InAgCu2 (P-3m1)

InAgCu2 was derived from NiAgCu2 (P-3m1; itself made from Cu by substitution) by replacing Ni by In.

VASP relaxed the cell in PBEsol, with PBE PAW potentials (Cu, Ag, In_d), a 500 eV cutoff, Gaussian smearing of 0.1 eV. A copy was also relaxed with the machine-learned potential PET-OMat-S.

Computing times, on virtual CPUs of a shared server
Method | k-points | One run
PBEsol (VASP) | 15×15×4 | 62 s on 1 CPU
SCAN (VASP) | 15×15×4 | 4.5 min on 2 CPUs
PET-OMat-S | n/a | under 1 s on 1 CPU
One run is the wall time to compute the 4-atom cell from scratch, at fixed geometry with those k-points, plus any analysis of its bands, orbitals and charges, which differs between methods.

A machine-learned potential finds that this structure, once disturbed, distorts and gains at least 121 meV per atom. The plasma energy is the unscreened one, from the bands' slopes on the Fermi surface, which was sampled on a fine grid of its own, and not on the k-mesh. It is not the plasmon's energy, which is shifted by transitions between bands. Among metals that have been measured, Drude fits to optical data mostly come within 10% of such values for simple and noble metals. They are up to about 40% lower for transition metals and their compounds, and lower still for strongly correlated ones. The mean over directions is a root mean square. The product ρλ of resistivity and mean free path follows from the Fermi surface alone, which was sampled on a fine grid of its own, and not on the k-mesh. It assumes one mean free path λ for all electrons, and gives neither ρ nor λ by itself. The smaller it is, the less resistivity a thin film's or wire's surfaces add. As a guide to real films it is rough: among metals that have been measured, fits to resistivity against thickness match it for some, and are larger for most, at times tenfold. The mean over directions is a harmonic one.

Method | Formation energy (eV/atom) | Volume per atom (Å³) | Drude plasma energy (mean over directions), in eV | Resistivity times mean free path, ρλ (mean over directions), in 10⁻¹⁶ Ω m²
PBEsol | 0.189 | 15.66 | 8.11 | 8.42
PET-OMat-S | 0.204 | 16.58 | n/a | n/a

It has no band gap in PBEsol.

At 0 K, PBEsol finds no imaginary vibration at the zone centre, though PET-OMat-S finds it unstable, with imaginary vibration in a supercell of 64 atoms (down to 39i cm⁻¹). In PBEsol it is unstable against its elements.

data_InAgCu2
_symmetry_space_group_name_H-M 'P-3m1'
_symmetry_Int_Tables_number 164
_cell_length_a 2.929
_cell_length_b 2.929
_cell_length_c 8.435
_cell_angle_alpha 90
_cell_angle_beta 90
_cell_angle_gamma 120
loop_
_atom_site_label
_atom_site_fract_x
_atom_site_fract_y
_atom_site_fract_z
In1 0 0 0.5
Cu1 0.3333 0.6667 0.244
Ag1 0 0 0